Computed properties of Hg3Be2Te5 (R-3m)

This crystal was derived from Hg3Zn2Te5 (R-3m; itself made from HgTe by substitution) by replacing Zn by Be.

How was it computed?
We optimised the atoms and lattice with plane-wave PBEsol in VASP, keeping the symmetry. For comparison we relaxed it with the machine-learned potential PET-OMAD-S.

Computing times, on virtual CPUs of a shared Intel Xeon server
Method | k-points | One run
PBEsol (VASP) | 8×8×8 | 3.8 min on 2 CPUs
r2SCAN (VASP) | 8×8×8 | 6.7 min on 4 CPUs
PET-OMAD-S | n/a | under 1 s on 1 CPU
One run is the wall time to compute the 10-atom cell from scratch, at fixed geometry with those k-points, plus any analysis of its bands, orbitals and charges, which differs between methods.

A machine-learned potential finds that this structure, once disturbed, distorts and gains at least 146 meV per atom. In a related crystal, the density of states at E_F still moved on a denser k-mesh. The density of states is a broadened average over interpolated bands, and can be 20% or more from the value at the Fermi level itself. A review of the runs doubts the density of states, as the k-mesh, or the interpolation on it, may be too coarse.

Where are the atoms?
The crystal is trigonal (R-3m). Its primitive cell in POSCAR format:
Hg3Be2Te5
1.0
1.977 3.4243 0
-1.977 3.4243 0
0 -2.2829 17.5456
Be Te Hg
2 5 3
Direct
0.8973 0.8973 0.6919
0.1027 0.1027 0.3081
0.2071 0.2071 0.6213
0.7929 0.7929 0.3787
0.4067 0.4067 0.2202
0 0 0
0.5933 0.5933 0.7798
0.5 0.5 0.5
0.7028 0.7028 0.1085
0.2972 0.2972 0.8915

What is known of its stability?
At 0 K, PET-OMAD-S finds it unstable, with imaginary vibration at the zone centre (down to 41i cm⁻¹).

What does the calculation predict?
Property | Method and value
Formation energy (eV/atom) | PBEsol gives 0.016, PET-OMAD-S gives 0.003
Volume per atom (Å³) | PBEsol gives 23.76, PET-OMAD-S gives 23.60
Density of states at E_F (states/eV per atom) | PBEsol gives 0.55

It has no band gap in PBEsol, and the states at the Fermi level are mainly Te p.